Relaxed structures: WMoSTe3

One point defect at a time was put into WMoSTe3: Mo vacancy; Te vacancy (site 1 of 3). The perfect cell has 24 atoms. Its lattice was held, and the atoms relaxed.

A neutral Te vacancy (site 1 of 3) in WMoSTe3 (P3m1), 24-atom cell, relaxed in rev-vdW-DF2 (VASP):
{"group": "P3m1", "cell": {"a": 6.871, "c": 13.668}, "sites": [["Mo", "1b", "1/3", "2/3", 0.2546], ["Mo", "3d", 0.311, 0.1555, 0.256], ["S", "1b", "1/3", "2/3", 0.6271], ["S", "3d", 0.3341, 0.1671, 0.6271], ["Te", "1a", 0, 0, 0.3991], ["Te", "1b", "1/3", "2/3", 0.8721], ["Te", "3d", 0.3321, 0.1661, 0.8717], ["Te", "3d", 0.5003, 0.0005, 0.1212], ["Te", "3d", 0.5032, 0.0064, 0.3875], ["W", "1a", 0, 0, 0.733], ["W", "3d", 0.0002, 0.5001, 0.734]]}
